Relaxed structures: Nb2AlC

In Nb2AlC, one C atom in 8 was replaced by F, Se or Br. All runs used one cell of 32 atoms, in which the atoms and the lattice relaxed.

F substituting for C in Nb2AlC (P63/mmc), 1 in 8, relaxed in r2SCAN:
{"group": "P-3m1", "cell": {"a": 6.151, "c": 14.226}, "sites": [["Al", "2d", "1/3", "2/3", 0.7442], ["Al", "6i", 0.1691, 0.3382, 0.2523], ["C", "1b", 0, 0, 0.5], ["C", "3e", 0, 0.5, 0], ["C", "3f", 0, 0.5, 0.5], ["F", "1a", 0, 0, 0], ["Nb", "2d", "1/3", "2/3", 0.0866], ["Nb", "2d", "1/3", "2/3", 0.4117], ["Nb", "6i", 0.1665, 0.3331, 0.5886], ["Nb", "6i", 0.1765, 0.353, 0.901]]}

F substituting for C in Nb2AlC (P63/mmc), 1 in 8, relaxed in PBEsol:
{"group": "P-3m1", "cell": {"a": 6.126, "c": 14.101}, "sites": [["Al", "2d", "1/3", "2/3", 0.7447], ["Al", "6i", 0.1687, 0.3374, 0.252], ["C", "1b", 0, 0, 0.5], ["C", "3e", 0, 0.5, 0], ["C", "3f", 0, 0.5, 0.5], ["F", "1a", 0, 0, 0], ["Nb", "2d", "1/3", "2/3", 0.0869], ["Nb", "2d", "1/3", "2/3", 0.4119], ["Nb", "6i", 0.1666, 0.3331, 0.5884], ["Nb", "6i", 0.176, 0.3519, 0.9022]]}

F substituting for C in Nb2AlC (P63/mmc), 1 in 8, relaxed in HSE06:
{"group": "P-3m1", "cell": {"a": 6.129, "c": 14.15}, "sites": [["Al", "2d", "1/3", "2/3", 0.7441], ["Al", "6i", 0.1689, 0.3377, 0.2524], ["C", "1b", 0, 0, 0.5], ["C", "3e", 0, 0.5, 0], ["C", "3f", 0, 0.5, 0.5], ["F", "1a", 0, 0, 0], ["Nb", "2d", "1/3", "2/3", 0.0859], ["Nb", "2d", "1/3", "2/3", 0.4121], ["Nb", "6i", 0.1666, 0.3331, 0.588], ["Nb", "6i", 0.1767, 0.3534, 0.9013]]}

Se substituting for C in Nb2AlC (P63/mmc), 1 in 8, relaxed in r2SCAN:
{"group": "P-3m1", "cell": {"a": 6.269, "c": 14.123}, "sites": [["Al", "2d", "1/3", "2/3", 0.7414], ["Al", "6i", 0.1714, 0.3427, 0.2534], ["C", "1b", 0, 0, 0.5], ["C", "3e", 0, 0.5, 0], ["C", "3f", 0, 0.5, 0.5], ["Nb", "2d", "1/3", "2/3", 0.0863], ["Nb", "2d", "1/3", "2/3", 0.4132], ["Nb", "6i", 0.1662, 0.3325, 0.5878], ["Nb", "6i", 0.1801, 0.3602, 0.8991], ["Se", "1a", 0, 0, 0]]}

Se substituting for C in Nb2AlC (P63/mmc), 1 in 8, relaxed in PBEsol:
{"group": "P-3m1", "cell": {"a": 6.244, "c": 14.001}, "sites": [["Al", "2d", "1/3", "2/3", 0.7415], ["Al", "6i", 0.1708, 0.3416, 0.2532], ["C", "1b", 0, 0, 0.5], ["C", "3e", 0, 0.5, 0], ["C", "3f", 0, 0.5, 0.5], ["Nb", "2d", "1/3", "2/3", 0.0863], ["Nb", "2d", "1/3", "2/3", 0.4135], ["Nb", "6i", 0.1662, 0.3325, 0.5873], ["Nb", "6i", 0.1801, 0.3602, 0.9001], ["Se", "1a", 0, 0, 0]]}

Se substituting for C in Nb2AlC (P63/mmc), 1 in 8, relaxed in HSE06:
{"group": "P-3m1", "cell": {"a": 6.246, "c": 14.037}, "sites": [["Al", "2d", "1/3", "2/3", 0.7417], ["Al", "6i", 0.171, 0.342, 0.2533], ["C", "1b", 0, 0, 0.5], ["C", "3e", 0, 0.5, 0], ["C", "3f", 0, 0.5, 0.5], ["Nb", "2d", "1/3", "2/3", 0.0857], ["Nb", "2d", "1/3", "2/3", 0.4135], ["Nb", "6i", 0.1663, 0.3325, 0.5872], ["Nb", "6i", 0.1801, 0.3601, 0.8999], ["Se", "1a", 0, 0, 0]]}

Br substituting for C in Nb2AlC (P63/mmc), 1 in 8, relaxed in r2SCAN:
{"group": "P-3m1", "cell": {"a": 6.234, "c": 14.291}, "sites": [["Al", "2d", "1/3", "2/3", 0.7387], ["Al", "6i", 0.1723, 0.3445, 0.255], ["Br", "1a", 0, 0, 0], ["C", "1b", 0, 0, 0.5], ["C", "3e", 0, 0.5, 0], ["C", "3f", 0, 0.5, 0.5], ["Nb", "2d", "1/3", "2/3", 0.0848], ["Nb", "2d", "1/3", "2/3", 0.4136], ["Nb", "6i", 0.1663, 0.3325, 0.5872], ["Nb", "6i", 0.183, 0.3661, 0.895]]}

Br substituting for C in Nb2AlC (P63/mmc), 1 in 8, relaxed in PBEsol:
{"group": "P-3m1", "cell": {"a": 6.204, "c": 14.176}, "sites": [["Al", "2d", "1/3", "2/3", 0.7391], ["Al", "6i", 0.1713, 0.3425, 0.2547], ["Br", "1a", 0, 0, 0], ["C", "1b", 0, 0, 0.5], ["C", "3e", 0, 0.5, 0], ["C", "3f", 0, 0.5, 0.5], ["Nb", "2d", "1/3", "2/3", 0.0853], ["Nb", "2d", "1/3", "2/3", 0.4137], ["Nb", "6i", 0.1663, 0.3326, 0.5869], ["Nb", "6i", 0.1825, 0.3649, 0.896]]}

Br substituting for C in Nb2AlC (P63/mmc), 1 in 8, relaxed in HSE06:
{"group": "P-3m1", "cell": {"a": 6.206, "c": 14.225}, "sites": [["Al", "2d", "1/3", "2/3", 0.7389], ["Al", "6i", 0.1716, 0.3431, 0.2551], ["Br", "1a", 0, 0, 0], ["C", "1b", 0, 0, 0.5], ["C", "3e", 0, 0.5, 0], ["C", "3f", 0, 0.5, 0.5], ["Nb", "2d", "1/3", "2/3", 0.0841], ["Nb", "2d", "1/3", "2/3", 0.4138], ["Nb", "6i", 0.1664, 0.3327, 0.5866], ["Nb", "6i", 0.1828, 0.3657, 0.8955]]}
